Relaxed structures: In5Ga2As7

One point defect at a time was put into In5Ga2As7: Ga vacancy (site 2 of 2); As vacancy (site 3 of 7); In vacancy (site 2 of 5). The perfect cell has 42 atoms. Its lattice was held, and the atoms relaxed.

A neutral Ga vacancy (site 2 of 2) in In5Ga2As7 (R3m), 42-atom cell, spin-polarized, relaxed in r2SCAN:
41
Lattice="6.349 -3.6653 0 0.0003 7.3311 0 0 -2.4436 24.2457" pbc="T T T"
As 6.333 -3.657 0.085
As 4.233 -0.018 0.082
As 2.131 3.674 0.085
In 6.233 -3.596 2.761
In 4.233 -0.13 2.757
In 2.234 3.735 2.761
As 2.117 1.224 3.532
As 0 4.89 3.532
As 4.232 -2.438 4.045
Ga 2.123 1.223 5.988
Ga 6.345 1.224 5.988
As 2.051 -1.185 6.662
As 4.234 2.381 6.661
As 0.069 2.481 6.663
In 2.12 -1.224 9.296
In 6.347 -1.224 9.296
In 4.233 2.447 9.294
As 6.343 -3.663 10.281
As 4.233 -0.007 10.28
As 2.123 3.668 10.281
In 0.001 -0.002 12.925
In 4.233 0 12.925
In 2.116 3.663 12.925
As 4.233 -2.445 13.884
As 2.117 1.22 13.886
As 6.348 1.22 13.886
In 4.231 -2.447 16.533
In 2.117 1.221 16.535
In 6.346 1.221 16.535
As 2.115 -1.224 17.479
As 6.348 -1.224 17.479
As 4.232 2.442 17.489
Ga 2.117 -1.223 19.949
Ga 0 2.443 19.949
Ga 4.233 2.443 19.962
As 0.005 0.003 20.708
As 4.233 -0.007 20.708
As 2.111 3.668 20.708
In 0.005 0.002 23.383
In 4.233 -0.004 23.383
In 2.111 3.668 23.383

A neutral Ga vacancy (site 2 of 2) in In5Ga2As7 (R3m), 42-atom cell, spin-polarized, relaxed in PBEsol (doubtful: it relaxed to a cell whose proportions differ from the given one's by over 8%):
41
Lattice="6.3306 -3.6551 0.0007 0 7.31 0.0007 0.0039 -2.4344 24.1692" pbc="T T T"
As 6.309 -3.642 0.127
As 4.22 -0.024 0.125
As 2.131 3.668 0.127
In 6.166 -3.557 2.797
In 4.22 -0.187 2.795
In 2.274 3.753 2.797
As 2.11 1.222 3.521
As 6.329 1.221 3.522
As 4.219 -2.432 4.299
Ga 2.113 1.218 5.98
Ga 6.329 1.218 5.981
As 2.124 -1.227 6.559
As 6.318 -1.227 6.56
As 4.221 2.454 6.563
In 2.125 -1.226 9.2
In 6.32 -1.226 9.201
In 4.222 2.451 9.204
As 0.004 -0.001 10.203
As 4.222 0.002 10.204
As 2.11 3.655 10.204
In 0.007 -0.003 12.847
In 4.223 0.004 12.847
In 2.109 3.653 12.848
As 4.223 -2.437 13.815
As 2.114 1.219 13.826
As 0.002 4.874 13.826
In 4.224 -2.44 16.47
In 2.116 1.22 16.479
In 6.331 1.22 16.48
As 2.115 -1.219 17.431
As 6.332 -1.219 17.432
As 4.224 2.439 17.447
Ga 2.115 -1.216 19.914
Ga 0.003 2.439 19.914
Ga 4.224 2.44 19.935
As 0.012 0.007 20.657
As 4.224 -0.006 20.658
As 2.106 3.662 20.658
In 0.01 0.005 23.33
In 4.224 -0.004 23.331
In 2.107 3.661 23.33

A neutral As vacancy (site 3 of 7) in In5Ga2As7 (R3m), 42-atom cell, spin-polarized, relaxed in r2SCAN:
41
Lattice="6.349 -3.6653 0 0.0003 7.3311 0 0 -2.4436 24.2457" pbc="T T T"
In 0 0.002 2.63
In 4.231 -0.001 2.629
In 2.119 3.664 2.631
As 4.234 -2.443 3.563
As 2.116 1.221 3.563
As 0 4.887 3.557
Ga 4.235 -2.442 6.034
Ga 2.116 1.223 6.034
Ga 0.001 4.886 6.03
As 2.117 -1.222 6.77
As 0.002 2.445 6.784
As 4.234 2.445 6.77
In 2.118 -1.223 9.434
In 4.233 2.446 9.434
In 0.005 2.448 9.456
As 0.002 -0.007 10.376
As 4.227 0.006 10.377
As 2.128 3.672 10.389
In 0.002 0.019 13.029
In 4.248 -0.007 13.03
In 2.11 3.662 13.047
As 4.247 -2.435 13.992
As 2.112 1.224 13.984
As 0 4.885 13.981
In 6.312 0.862 16.642
In 1.773 1.374 16.644
In 4.614 -2.226 16.651
As 2.13 -1.252 17.354
As 4.207 2.468 17.354
Ga 2.116 -1.228 19.785
Ga 4.228 2.444 19.785
Ga 6.347 -1.224 20.198
As 6.348 -3.686 20.598
As 4.216 0.007 20.597
As 2.127 3.671 20.605
In 6.348 -3.667 23.277
In 4.232 -0.002 23.277
In 2.113 3.662 23.282
As 4.231 -2.446 24.218
As 2.115 1.218 24.22
As 6.347 1.221 24.22

A neutral As vacancy (site 3 of 7) in In5Ga2As7 (R3m), 42-atom cell, spin-polarized, relaxed in PBEsol (doubtful: it relaxed to a cell whose proportions differ from the given one's by over 8%):
41
Lattice="6.3306 -3.6551 0.0007 0 7.31 0.0007 0.0039 -2.4344 24.1692" pbc="T T T"
In 0 0.003 2.611
In 4.218 -0.001 2.612
In 2.114 3.654 2.613
As 0 4.874 3.543
As 4.222 -2.436 3.551
As 2.109 1.219 3.551
Ga 4.223 -2.435 6.022
Ga 2.109 1.22 6.022
Ga 0.001 4.872 6.016
As 2.111 -1.218 6.754
As 0.001 2.438 6.771
As 4.222 2.438 6.754
In 2.112 -1.217 9.41
In 0.003 2.441 9.437
In 4.222 2.439 9.41
As 0.002 -0.008 10.359
As 4.212 0.008 10.363
As 2.123 3.663 10.366
In 0.003 0.024 13.005
In 4.24 -0.007 13.012
In 2.098 3.649 13.016
As 4.232 -2.43 13.968
As 2.107 1.223 13.967
As 0.003 4.872 13.964
In 4.599 -2.232 16.623
In 6.323 0.829 16.621
In 1.745 1.407 16.622
As 2.125 -1.227 17.285
As 4.207 2.442 17.285
Ga 2.115 -1.219 19.717
Ga 4.221 2.438 19.718
Ga 0.003 2.437 20.041
As 0.003 -0.017 20.517
As 4.209 0.009 20.519
As 2.127 3.664 20.521
In 0.003 0.01 23.187
In 4.233 -0.005 23.188
In 2.104 3.65 23.19
As 6.333 -6.085 24.132
As 4.218 -2.439 24.132
As 2.119 1.215 24.132

A neutral In vacancy (site 2 of 5) in In5Ga2As7 (R3m), 42-atom cell, spin-polarized, relaxed in r2SCAN:
41
Lattice="6.349 -3.6653 0 0.0003 7.3311 0 0 -2.4436 24.2457" pbc="T T T"
In 0 0 2.624
In 4.233 -0.002 2.608
In 2.117 3.665 2.624
As 4.233 -2.441 3.569
As 2.119 1.22 3.565
As 6.347 1.22 3.565
Ga 4.233 -2.44 6.036
Ga 2.118 1.223 6.03
Ga 6.347 1.223 6.03
As 2.113 -1.219 6.786
As 0.003 2.446 6.786
As 4.233 2.444 6.786
In 2.115 -1.218 9.455
In 0.001 2.447 9.455
In 4.233 2.449 9.455
As 6.344 -3.659 10.411
As 4.233 -0.001 10.407
As 2.121 3.672 10.411
In 6.248 -3.601 13.085
In 4.233 -0.108 13.08
In 2.218 3.73 13.085
As 2.117 1.228 13.941
As 0 4.893 13.941
As 4.233 -2.434 14.285
In 2.121 1.22 16.625
In 6.346 1.22 16.625
As 2.338 -1.354 17.379
As 6.128 -1.354 17.379
As 4.233 2.706 17.381
Ga 2.131 -1.237 19.819
Ga 6.335 -1.236 19.819
Ga 4.233 2.451 19.818
As 0.005 -0.01 20.613
As 4.233 -0.001 20.615
As 2.112 3.656 20.613
In 0.008 -0.008 23.262
In 4.233 0.005 23.263
In 2.109 3.658 23.262
As 4.233 -2.448 24.208
As 2.117 1.219 24.23
As 0 4.884 24.23

A neutral In vacancy (site 2 of 5) in In5Ga2As7 (R3m), 42-atom cell, spin-polarized, relaxed in PBEsol (doubtful: it relaxed to a cell whose proportions differ from the given one's by over 8%):
41
Lattice="6.3306 -3.6551 0.0007 0 7.31 0.0007 0.0039 -2.4344 24.1692" pbc="T T T"
In 6.33 -3.655 2.608
In 4.221 -0.002 2.584
In 2.112 3.655 2.608
As 4.221 -2.432 3.567
As 2.114 1.216 3.56
As 6.327 1.216 3.561
Ga 4.221 -2.433 6.047
Ga 2.113 1.219 6.038
Ga 6.329 1.219 6.038
As 2.106 -1.215 6.778
As 0.005 2.44 6.777
As 4.221 2.436 6.778
In 2.108 -1.215 9.445
In 0.004 2.44 9.445
In 4.222 2.436 9.446
As 6.323 -3.647 10.416
As 4.222 -0.009 10.415
As 2.12 3.663 10.415
In 6.229 -3.593 13.087
In 4.222 -0.117 13.087
In 2.216 3.717 13.086
As 2.112 1.221 13.93
As 0.002 4.876 13.93
As 4.222 -2.435 14.339
In 2.116 1.218 16.624
In 6.332 1.218 16.624
As 2.431 -1.403 17.257
As 6.017 -1.403 17.258
As 4.224 2.809 17.256
Ga 2.137 -1.231 19.709
Ga 6.311 -1.231 19.71
Ga 4.224 2.464 19.71
As 0.019 -0.008 20.502
As 4.224 0.019 20.503
As 2.099 3.647 20.503
In 0.014 -0.006 23.147
In 4.224 0.012 23.148
In 2.104 3.649 23.148
As 4.224 -2.437 24.106
As 2.114 1.219 24.137
As 0.003 4.874 24.137
